Computed properties of Ga2B4N3P3 (Cm)

The starting structure is that of BP (P6_3mc), with 1/2 of the P replaced by N and 1/3 of the B replaced by Ga in one ordered arrangement.

Method
PBEsol: plane-wave DFT (VASP), gave the structure

Computing times, on virtual CPUs of a shared server
Method | k-points | One run
PBEsol (VASP) | 10×10×4 | 3.5 min on 4 CPUs
r2SCAN (VASP) | 10×10×4 | 5.2 min on 8 CPUs
One run is the wall time to compute the 12-atom cell from scratch, at fixed geometry with those k-points, plus any analysis of its bands, orbitals and charges, which differs between methods.

The density of states is a broadened average over interpolated bands, and can be 20% or more from the value at the Fermi level itself. The formation energy's elemental references include orthorhombic P.

Structure
The crystal is monoclinic (Cm). Its primitive cell in POSCAR format:
Ga2B4N3P3
1.0
5.7588 -1.5214 -0.0117
5.7588 1.5214 -0.0117
-2.0751 0 7.2539
B N P Ga
4 3 3 2
Direct
0.2705 0.2705 0.9992
0.8702 0.8702 0.7726
0.6259 0.6259 0.7301
0.5561 0.5561 0.0986
0.7576 0.7576 0.8752
0.109 0.109 0.614
0.825 0.825 0.5606
0.1568 0.1568 0.1521
0.4809 0.4809 0.8416
0.4224 0.4224 0.1994
0.2261 0.2261 0.471
0.9496 0.9496 0.4356

Properties
Method | Formation energy (eV/atom) | Volume per atom (Å³) | Density of states within 0.4 eV of E_F (states/eV per atom)
PBEsol | −0.318 | 10.59 | 0.09

It has no band gap in PBEsol. The machine-learned potential SevenNet-l3i5 has no result, as it relaxes the parent to another structure.